Relaxed structures: LaGdNi4Ga2

Hydrostatic pressure was applied to LaGdNi4Ga2. The atoms and the lattice relaxed at each pressure.

LaGdNi4Ga2 (P-6m2), at 4 GPa, spin-polarized, relaxed in PBEsol:
{"group": "P-6m2", "cell": {"a": 4.097, "c": 8.922}, "sites": [["Ga", "2h", "1/3", "2/3", 0.2617], ["Gd", "1b", 0, 0, 0.5], ["La", "1e", "2/3", "1/3", 0], ["Ni", "2g", 0, 0, 0.2004], ["Ni", "2i", "2/3", "1/3", 0.315]]}

LaGdNi4Ga2 (P-6m2), at 8 GPa, spin-polarized, relaxed in PBEsol:
{"group": "P-6m2", "cell": {"a": 4.066, "c": 8.742}, "sites": [["Ga", "2h", "1/3", "2/3", 0.262], ["Gd", "1b", 0, 0, 0.5], ["La", "1e", "2/3", "1/3", 0], ["Ni", "2g", 0, 0, 0.1958], ["Ni", "2i", "2/3", "1/3", 0.3191]]}

LaGdNi4Ga2 (P-6m2), at 12 GPa, spin-polarized, relaxed in PBEsol:
{"group": "P-6m2", "cell": {"a": 4.041, "c": 8.584}, "sites": [["Ga", "2h", "1/3", "2/3", 0.2627], ["Gd", "1b", 0, 0, 0.5], ["La", "1e", "2/3", "1/3", 0], ["Ni", "2g", 0, 0, 0.1917], ["Ni", "2i", "2/3", "1/3", 0.3222]]}
